Relaxed structures: TaNbCo4

Biaxial strain was applied to TaNbCo4 in the (0001) plane. Positive strain is tensile. Indices refer to the conventional cell of the ordered crystal (R-3m). On the cubic axes of the simpler crystal in which Nb and Ta aren't told apart, (0001) is of the type {111}. The atoms and the rest of the lattice relaxed, so that the only stress is the imposed one.

TaNbCo4 (R-3m), +1.5% biaxial strain in the (0001) plane, spin-polarized, relaxed in PBEsol (VASP):
{"group": "R-3m", "cell": {"a": 4.763, "c": 22.767}, "sites": [["Co", "6c", 0, 0, 0.2498], ["Co", "9d", 0, 0.5, 0.5], ["Co", "9e", 0, 0.5, 0], ["Nb", "6c", 0, 0, 0.0626], ["Ta", "6c", 0, 0, 0.4367]]}

TaNbCo4 (R-3m), +3% biaxial strain in the (0001) plane, spin-polarized, relaxed in PBEsol (VASP):
{"group": "R-3m", "cell": {"a": 4.833, "c": 22.539}, "sites": [["Co", "6c", 0, 0, 0.2498], ["Co", "9d", 0, 0.5, 0.5], ["Co", "9e", 0, 0.5, 0], ["Nb", "6c", 0, 0, 0.0631], ["Ta", "6c", 0, 0, 0.4361]]}

TaNbCo4 (R-3m), +4.5% biaxial strain in the (0001) plane, spin-polarized, relaxed in PBEsol (VASP):
{"group": "R-3m", "cell": {"a": 4.904, "c": 22.307}, "sites": [["Co", "6c", 0, 0, 0.2498], ["Co", "9d", 0, 0.5, 0.5], ["Co", "9e", 0, 0.5, 0], ["Nb", "6c", 0, 0, 0.0634], ["Ta", "6c", 0, 0, 0.4355]]}

TaNbCo4 (R-3m), +4.5% biaxial strain in the (0001) plane, other dimensions held, spin-polarized, relaxed in PBEsol (VASP):
{"group": "R-3m", "cell": {"a": 4.904, "c": 22.996}, "sites": [["Co", "6c", 0, 0, 0.2498], ["Co", "9d", 0, 0.5, 0.5], ["Co", "9e", 0, 0.5, 0], ["Nb", "6c", 0, 0, 0.0632], ["Ta", "6c", 0, 0, 0.4359]]}
